Crystal record: Be4TeS3 (Pm)

Be4TeS3 was derived from BeTe (R-3m) by replacing 75% of the Te by S in an ordered pattern.

Structure relaxed by HSE06+D3 in the program VASP. Relaxed separately: r2SCAN+D3(BJ) (our DFT code) and the machine-learned potential MACE-MPA-0+D3(BJ).

Computing times, on virtual CPUs of a shared AMD EPYC server
Method | k-points | One run
HSE06+D3 (VASP) | 4×2×2 | not given
r2SCAN+D3(BJ) (our DFT code) | 6×4×4 | 38 s on 1 CPU
mBJ (VASP) | 6×4×4 | not given
r2SCANh (VASP) | 4×2×2 | not given
MACE-MPA-0+D3(BJ) | n/a | under 1 s on 1 CPU
One run is the wall time to compute the 8-atom cell from scratch, at fixed geometry with those k-points, plus any analysis of its bands, orbitals and charges, which differs between methods. Semilocal runs correct the energies, forces and stresses of HSE06+D3 (VASP) for a coarse k-mesh, and a single run's time leaves them out.

Spin-orbit coupling is left out of the properties listed below, though the crystal holds Te. The formation energy's elemental references include the S8 molecule. HSE06+D3 (VASP): In tests on layered crystals, this functional mostly had a layer's own lattice within 1%, but put the layers 2 to 3% too far apart. The HSE06+D3 k-mesh is coarse, which can put its gap about 0.1 eV off.

data_Be4TeS3
_symmetry_space_group_name_H-M 'Pm'
_symmetry_Int_Tables_number 6
_cell_length_a 6.139
_cell_length_b 3.576
_cell_length_c 6.782
_cell_angle_alpha 90
_cell_angle_beta 105.9
_cell_angle_gamma 90
loop_
_atom_site_label
_atom_site_fract_x
_atom_site_fract_y
_atom_site_fract_z
Be1 0.1466 0 0.3887
Be2 0.6192 0.5 0.3878
Be3 0.3723 0.5 0.6328
Be4 0.8728 0 0.6265
S1 0.2312 0 0.7186
S2 0.7347 0.5 0.7138
S3 0.2729 0.5 0.3035
Te1 0.7503 0 0.2283

Property | HSE06+D3 | r2SCAN+D3(BJ) | MACE-MPA-0+D3(BJ)
Band gap (eV) | 2.47 | 2.06 | n/a
Formation energy (eV/atom) | n/a | −0.891 | −0.762
Volume per atom (Å³) | 17.90 | 17.79 | 17.46
Bulk modulus (GPa) | n/a | n/a | 33
Harmonic-mean electron mass (m_e) | n/a | 0.467 | n/a

In HSE06+D3 the gap is direct in this ordered cell; the valence edge is mainly Te p; the conduction edge is mainly Be p and Be s. The cohesive energies that follow leave out zero-point motion and spin-orbit coupling. Auxiliary-field quantum Monte Carlo (AFQMC, in our DFT code with VASP) gives a cohesive energy of 4.11 ± 0.05 eV/atom at the HSE06+D3 geometry, while PBEsol gives 4.38, r2SCAN gives 4.18, Hartree-Fock gives 2.85 and the RPA on Hartree-Fock's orbitals gives 3.92.

At 0 K, HSE06+D3 finds no imaginary vibration at the zone centre. Its HSE06+D3 energy of mixing from BeTe and BeS in the R-3m structure is +48 meV/atom.